Relaxed structures: K6MnTe4

In K6MnTe4, one Mn atom in 4 was replaced by Fe or Ga. All runs used one cell of 44 atoms, in which the atoms and the lattice relaxed.

K6MnTe4 (P63mc), spin-polarized, relaxed in r2SCAN:
{"group": "P6_3mc", "cell": {"a": 10.975, "c": 8.407}, "sites": [["K", "6c", 0.0497, 0.5249, 0.3185], ["K", "6c", 0.1481, 0.2962, 0.0008], ["Mn", "2b", "1/3", "2/3", 0.7018], ["Te", "2b", "1/3", "2/3", 0.0333], ["Te", "6c", 0.1941, 0.3882, 0.5997]]}

K6MnTe4 (P63mc), spin-polarized, relaxed in PBEsol:
{"group": "P6_3mc", "cell": {"a": 10.823, "c": 8.302}, "sites": [["K", "6c", 0.0497, 0.5249, 0.3181], ["K", "6c", 0.1477, 0.2954, 0.001], ["Mn", "2b", "1/3", "2/3", 0.7021], ["Te", "2b", "1/3", "2/3", 0.0305], ["Te", "6c", 0.1951, 0.3901, 0.6007]]}

K6MnTe4 (P63mc), spin-polarized, relaxed in r2SCAN+rVV10:
{"group": "P6_3mc", "cell": {"a": 10.929, "c": 8.248}, "sites": [["K", "6c", 0.0468, 0.5234, 0.3176], ["K", "6c", 0.1481, 0.2961, 0.0048], ["Mn", "2b", "1/3", "2/3", 0.6992], ["Te", "2b", "1/3", "2/3", 0.035], ["Te", "6c", 0.1939, 0.3879, 0.597]]}

Fe substituting for Mn in K6MnTe4 (P63mc), 1 in 4, spin-polarized, relaxed in r2SCAN:
{"group": "P3m1", "cell": {"a": 10.957, "c": 16.803}, "sites": [["Fe", "1b", "1/3", "2/3", 0.1486], ["K", "3d", 0.05, 0.525, 0.8414], ["K", "3d", 0.0504, 0.5252, 0.3404], ["K", "3d", 0.148, 0.296, 0.4999], ["K", "3d", 0.1482, 0.2964, 0], ["K", "3d", 0.2957, 0.1479, 0.2483], ["K", "3d", 0.2961, 0.148, 0.7501], ["K", "3d", 0.5238, 0.0477, 0.0909], ["K", "3d", 0.5249, 0.0499, 0.5905], ["Mn", "1b", "1/3", "2/3", 0.6494], ["Mn", "1c", "2/3", "1/3", 0.3983], ["Mn", "1c", "2/3", "1/3", 0.8995], ["Te", "1b", "1/3", "2/3", 0.4838], ["Te", "1b", "1/3", "2/3", 0.9865], ["Te", "1c", "2/3", "1/3", 0.2327], ["Te", "1c", "2/3", "1/3", 0.7336], ["Te", "3d", 0.194, 0.3881, 0.7005], ["Te", "3d", 0.1969, 0.3937, 0.1992], ["Te", "3d", 0.3878, 0.1939, 0.4493], ["Te", "3d", 0.388, 0.194, 0.9505]]}

Fe substituting for Mn in K6MnTe4 (P63mc), 1 in 4, spin-polarized, relaxed in PBEsol:
{"group": "P3m1", "cell": {"a": 10.803, "c": 16.602}, "sites": [["Fe", "1b", "1/3", "2/3", 0.1484], ["K", "3d", 0.0502, 0.5251, 0.8416], ["K", "3d", 0.0503, 0.5252, 0.3407], ["K", "3d", 0.1476, 0.2951, 0.4999], ["K", "3d", 0.1477, 0.2953, 0], ["K", "3d", 0.2949, 0.1475, 0.2482], ["K", "3d", 0.2952, 0.1476, 0.7501], ["K", "3d", 0.5241, 0.0482, 0.0909], ["K", "3d", 0.525, 0.0499, 0.5907], ["Mn", "1b", "1/3", "2/3", 0.6492], ["Mn", "1c", "2/3", "1/3", 0.3982], ["Mn", "1c", "2/3", "1/3", 0.8991], ["Te", "1b", "1/3", "2/3", 0.4852], ["Te", "1b", "1/3", "2/3", 0.9882], ["Te", "1c", "2/3", "1/3", 0.2341], ["Te", "1c", "2/3", "1/3", 0.7349], ["Te", "3d", 0.195, 0.3899, 0.7], ["Te", "3d", 0.198, 0.3961, 0.1987], ["Te", "3d", 0.3896, 0.1948, 0.4488], ["Te", "3d", 0.3899, 0.1949, 0.9499]]}

Fe substituting for Mn in K6MnTe4 (P63mc), 1 in 4, spin-polarized, relaxed in r2SCAN+rVV10:
{"group": "P3m1", "cell": {"a": 10.907, "c": 16.502}, "sites": [["Fe", "1b", "1/3", "2/3", 0.1497], ["K", "3d", 0.0474, 0.5237, 0.8418], ["K", "3d", 0.0477, 0.5239, 0.3408], ["K", "3d", 0.1479, 0.2957, 0.4982], ["K", "3d", 0.1481, 0.2962, 0.9981], ["K", "3d", 0.2953, 0.1477, 0.2464], ["K", "3d", 0.296, 0.148, 0.7484], ["K", "3d", 0.5226, 0.0451, 0.0913], ["K", "3d", 0.5236, 0.0472, 0.5909], ["Mn", "1b", "1/3", "2/3", 0.6506], ["Mn", "1c", "2/3", "1/3", 0.3994], ["Mn", "1c", "2/3", "1/3", 0.9007], ["Te", "1b", "1/3", "2/3", 0.4829], ["Te", "1b", "1/3", "2/3", 0.9856], ["Te", "1c", "2/3", "1/3", 0.2318], ["Te", "1c", "2/3", "1/3", 0.7328], ["Te", "3d", 0.1939, 0.3877, 0.7019], ["Te", "3d", 0.1967, 0.3934, 0.2005], ["Te", "3d", 0.3874, 0.1937, 0.4505], ["Te", "3d", 0.3876, 0.1938, 0.9519]]}

Ga substituting for Mn in K6MnTe4 (P63mc), 1 in 4, spin-polarized, relaxed in r2SCAN:
{"group": "P3m1", "cell": {"a": 11.007, "c": 16.763}, "sites": [["Ga", "1b", "1/3", "2/3", 0.1506], ["K", "3d", 0.0478, 0.5239, 0.8402], ["K", "3d", 0.0478, 0.5239, 0.3412], ["K", "3d", 0.1465, 0.2931, 0.9987], ["K", "3d", 0.1479, 0.2958, 0.4986], ["K", "3d", 0.2952, 0.1476, 0.2507], ["K", "3d", 0.2966, 0.1483, 0.7483], ["K", "3d", 0.5245, 0.0489, 0.591], ["K", "3d", 0.5247, 0.0494, 0.0909], ["Mn", "1b", "1/3", "2/3", 0.6492], ["Mn", "1c", "2/3", "1/3", 0.4003], ["Mn", "1c", "2/3", "1/3", 0.899], ["Te", "1b", "1/3", "2/3", 0.4827], ["Te", "1b", "1/3", "2/3", 0.9824], ["Te", "1c", "2/3", "1/3", 0.2339], ["Te", "1c", "2/3", "1/3", 0.733], ["Te", "3d", 0.1922, 0.3843, 0.2003], ["Te", "3d", 0.1943, 0.3887, 0.7002], ["Te", "3d", 0.3889, 0.1944, 0.95], ["Te", "3d", 0.3891, 0.1945, 0.4513]]}

Ga substituting for Mn in K6MnTe4 (P63mc), 1 in 4, spin-polarized, relaxed in PBEsol:
{"group": "P3m1", "cell": {"a": 10.864, "c": 16.556}, "sites": [["Ga", "1b", "1/3", "2/3", 0.1499], ["K", "3d", 0.0466, 0.5233, 0.342], ["K", "3d", 0.0473, 0.5236, 0.8401], ["K", "3d", 0.146, 0.2919, 0.9983], ["K", "3d", 0.1473, 0.2945, 0.4987], ["K", "3d", 0.2932, 0.1466, 0.2511], ["K", "3d", 0.2958, 0.1479, 0.7477], ["K", "3d", 0.5243, 0.0486, 0.5912], ["K", "3d", 0.5261, 0.0522, 0.091], ["Mn", "1b", "1/3", "2/3", 0.649], ["Mn", "1c", "2/3", "1/3", 0.4008], ["Mn", "1c", "2/3", "1/3", 0.8985], ["Te", "1b", "1/3", "2/3", 0.4841], ["Te", "1b", "1/3", "2/3", 0.9825], ["Te", "1c", "2/3", "1/3", 0.2358], ["Te", "1c", "2/3", "1/3", 0.7342], ["Te", "3d", 0.1932, 0.3865, 0.1999], ["Te", "3d", 0.1954, 0.3907, 0.6998], ["Te", "3d", 0.3909, 0.1954, 0.9492], ["Te", "3d", 0.3911, 0.1956, 0.4512]]}

Ga substituting for Mn in K6MnTe4 (P63mc), 1 in 4, spin-polarized, relaxed in r2SCAN+rVV10:
{"group": "P3m1", "cell": {"a": 10.968, "c": 16.402}, "sites": [["Ga", "1b", "1/3", "2/3", 0.1525], ["K", "3d", 0.0444, 0.5222, 0.841], ["K", "3d", 0.0447, 0.5223, 0.3417], ["K", "3d", 0.1463, 0.2927, 0.9962], ["K", "3d", 0.1477, 0.2955, 0.4962], ["K", "3d", 0.2951, 0.1476, 0.2481], ["K", "3d", 0.2967, 0.1484, 0.7456], ["K", "3d", 0.5227, 0.0454, 0.5915], ["K", "3d", 0.523, 0.046, 0.0915], ["Mn", "1b", "1/3", "2/3", 0.6509], ["Mn", "1c", "2/3", "1/3", 0.4019], ["Mn", "1c", "2/3", "1/3", 0.9005], ["Te", "1b", "1/3", "2/3", 0.4818], ["Te", "1b", "1/3", "2/3", 0.9822], ["Te", "1c", "2/3", "1/3", 0.2329], ["Te", "1c", "2/3", "1/3", 0.7319], ["Te", "3d", 0.1924, 0.3847, 0.2018], ["Te", "3d", 0.1942, 0.3884, 0.7021], ["Te", "3d", 0.3886, 0.1943, 0.9516], ["Te", "3d", 0.3887, 0.1944, 0.453]]}
